Computed properties of Sc3GaP4 (Cm)

This crystal was modelled from In3GaP4 (Cm; itself made from InP by substitution) by replacing In by Sc.

Method
Structure relaxed by PBEsol in a DFT program. Also run on that structure: the hybrid HSE06. Relaxed separately: the machine-learned potential PET-MAD-S 1.6.

Computing times, on virtual CPUs of a shared Intel Xeon (Granite Rapids) server
Method | k-points | One run
PBEsol | 9×9×5 | 3.9 min on 1 CPU
HSE06 | 5×5×3 | 7.3 min on 2 CPUs
PET-MAD-S 1.6 | n/a | under 1 s on 1 CPU
One run is the wall time to compute the 8-atom cell from scratch, at fixed geometry with those k-points, plus any analysis of its bands, orbitals and charges, which differs between methods.

The HSE06 k-mesh misses a band edge, which was reached by a step of 0.09 eV along the PBEsol bands. The formation energy's elemental references include orthorhombic P.

Structure
data_Sc3GaP4
_symmetry_space_group_name_H-M 'Cm'
_symmetry_Int_Tables_number 8
_cell_length_a 13.616
_cell_length_b 4.001
_cell_length_c 7.158
_cell_angle_alpha 90
_cell_angle_beta 99.51
_cell_angle_gamma 90
loop_
_atom_site_label
_atom_site_fract_x
_atom_site_fract_y
_atom_site_fract_z
P1 0.6759 0 0.561
P2 0.19 0 0.0638
P3 0.9428 0 0.3248
P4 0.4396 0 0.7946
Ga1 0.4987 0 0.4969
Sc1 0.0016 0 0.9996
Sc2 0.2499 0 0.7484
Sc3 0.7516 0 0.2608

Sc has 4 P at 2.51 to 2.58 Å; Ga has 4 P at 2.38 to 2.41 Å.

Stability
At 0 K, PBEsol finds no imaginary vibration at the zone centre.

Properties
Property | PBEsol | HSE06 | PET-MAD-S 1.6
Band gap (eV) | 1.27 | 2.10 | n/a
Formation energy (eV/atom) | −0.736 | n/a | −0.952
Volume per atom (Å³) | 24.04 | n/a | 24.61
Bulk modulus (GPa) | 69 | n/a | 72
Shear modulus (GPa) | 8 | n/a | 15
Debye temperature from elasticity (K) | 195 | n/a | 269
Highest TO phonon at Γ (cm⁻¹) | 344 | n/a | 357

In PBEsol the gap is indirect; the valence edge is mainly P p and Sc d; the conduction edge is mainly Sc d.